Crystal record: Hg2Cd2SeTe3 (Pmmm)

Hg2Cd2SeTe3 was derived from Pb2Sn2SeTe3 (Pmmm; itself made from PbSnTe2 by substitution) by replacing Sn by Cd, then replacing Pb by Hg.

The geometry is from r2SCAN (our DFT code, 500 eV cutoff) under symmetry constraints. Values from PBEsol (VASP) and the machine-learned potential PET-OMat-S follow a separate relaxation.

Computing times, on virtual CPUs of a shared Intel Xeon (Granite Rapids) server
Method | k-points | One run
r2SCAN (our DFT code) | 8×6×4 | 3.5 min on 2 CPUs
r2SCAN (VASP) | 8×6×4 | not given
PBEsol (VASP) | 8×6×4 | not given
r2SCAN+rVV10 (our DFT code) | 8×6×4 | 2.7 min on 2 CPUs
PET-OMat-S | n/a | under 1 s on 1 CPU
One run is the wall time to compute the 8-atom cell from scratch, at fixed geometry with those k-points, plus any analysis of its bands, orbitals and charges, which differs between methods.

A machine-learned potential finds that this structure, once disturbed, distorts and gains at least 88 meV per atom. The density of states is a broadened average over interpolated bands, and can be 20% or more from the value at the Fermi level itself.

data_Hg2Cd2SeTe3
_symmetry_space_group_name_H-M 'Pmmm'
_symmetry_Int_Tables_number 47
_cell_length_a 4.243
_cell_length_b 5.977
_cell_length_c 8.527
_cell_angle_alpha 90
_cell_angle_beta 90
_cell_angle_gamma 90
loop_
_atom_site_label
_atom_site_fract_x
_atom_site_fract_y
_atom_site_fract_z
Se1 0.5 0 0.5
Cd1 0.5 0.5 0.5
Cd2 0.5 0.5 0
Te1 0 0.5 0.2541
Te2 0.5 0 0
Hg1 0 0 0.2641

At 0 K, PET-OMat-S finds it unstable, with imaginary vibration at the zone centre (down to 59i cm⁻¹).

Formation energy (eV/atom): r2SCAN gives −0.244, PBEsol gives −0.172, PET-OMat-S gives −0.154
Volume per atom (Å³): r2SCAN gives 27.03, PBEsol gives 26.07, PET-OMat-S gives 27.77
Density of states at E_F (states/eV per atom): r2SCAN gives 0.37, PBEsol gives 0.43

It has no band gap in r2SCAN. With 11×8×6 k-points in place of 8×6×4, r2SCAN gives a density of states at E_F of 0.41 states/eV per atom.